Relaxed structures: AcHgO6I

One point defect at a time was put into AcHgO6I: I interstitial; Ac interstitial; Cu interstitial. The perfect cell has 27 atoms. Its lattice was held, and the atoms relaxed.

A neutral I interstitial in AcHgO6I (P312), 27-atom cell, spin-polarized, relaxed in r2SCAN:
{"group": "R32", "cell": {"a": 9.775, "c": 15.373}, "sites": [["Ac", "9d", 0, 0.654, 0], ["Hg", "3b", 0, 0, 0.5], ["Hg", "6c", 0, 0, 0.2017], ["I", "3a", 0, 0, 0], ["I", "9e", 0, 0.3231, 0.5], ["O", "18f", 0.0538, 0.2173, 0.4152], ["O", "18f", 0.0648, 0.4957, 0.4218], ["O", "18f", 0.0816, 0.5431, 0.7946]]}

A neutral I interstitial in AcHgO6I (P312), 27-atom cell, spin-polarized, relaxed in PBEsol:
{"group": "R32", "cell": {"a": 9.744, "c": 15.303}, "sites": [["Ac", "9d", 0, 0.6553, 0], ["Hg", "3b", 0, 0, 0.5], ["Hg", "6c", 0, 0, 0.2005], ["I", "3a", 0, 0, 0], ["I", "9e", 0, 0.3232, 0.5], ["O", "18f", 0.0573, 0.2183, 0.4148], ["O", "18f", 0.0668, 0.4983, 0.4213], ["O", "18f", 0.082, 0.5436, 0.7921]]}

A neutral Ac interstitial in AcHgO6I (P312), 27-atom cell, relaxed in r2SCAN:
{"group": "R32", "cell": {"a": 9.775, "c": 15.373}, "sites": [["Ac", "3a", 0, 0, 0], ["Ac", "9d", 0, 0.6369, 0], ["Hg", "3b", 0, 0, 0.5], ["Hg", "6c", 0, 0, 0.2273], ["I", "9e", 0, 0.3344, 0.5], ["O", "18f", 0.0722, 0.2287, 0.423], ["O", "18f", 0.0799, 0.5181, 0.4169], ["O", "18f", 0.0993, 0.2257, 0.1032]]}

A neutral Ac interstitial in AcHgO6I (P312), 27-atom cell, relaxed in PBEsol:
{"group": "R32", "cell": {"a": 9.744, "c": 15.303}, "sites": [["Ac", "3a", 0, 0, 0], ["Ac", "9d", 0, 0.6382, 0], ["Hg", "3b", 0, 0, 0.5], ["Hg", "6c", 0, 0, 0.2251], ["I", "9e", 0, 0.3341, 0.5], ["O", "18f", 0.0738, 0.2282, 0.4222], ["O", "18f", 0.0807, 0.52, 0.4169], ["O", "18f", 0.0993, 0.2252, 0.1016]]}

A neutral Cu interstitial in AcHgO6I (P312), 27-atom cell, relaxed in r2SCAN:
{"group": "R32", "cell": {"a": 9.775, "c": 15.373}, "sites": [["Ac", "9d", 0, 0.665, 0], ["Cu", "3a", 0, 0, 0], ["Hg", "3b", 0, 0, 0.5], ["Hg", "6c", 0, 0, 0.1909], ["I", "9e", 0, 0.336, 0.5], ["O", "18f", 0.0836, 0.2291, 0.0944], ["O", "18f", 0.0864, 0.5171, 0.4262], ["O", "18f", 0.0889, 0.5152, 0.096]]}

A neutral Cu interstitial in AcHgO6I (P312), 27-atom cell, relaxed in PBEsol:
{"group": "R32", "cell": {"a": 9.744, "c": 15.303}, "sites": [["Ac", "9d", 0, 0.6664, 0], ["Cu", "3a", 0, 0, 0], ["Hg", "3b", 0, 0, 0.5], ["Hg", "6c", 0, 0, 0.1914], ["I", "9e", 0, 0.3362, 0.5], ["O", "18f", 0.0824, 0.2258, 0.0924], ["O", "18f", 0.0876, 0.5194, 0.4251], ["O", "18f", 0.0892, 0.5177, 0.0956]]}
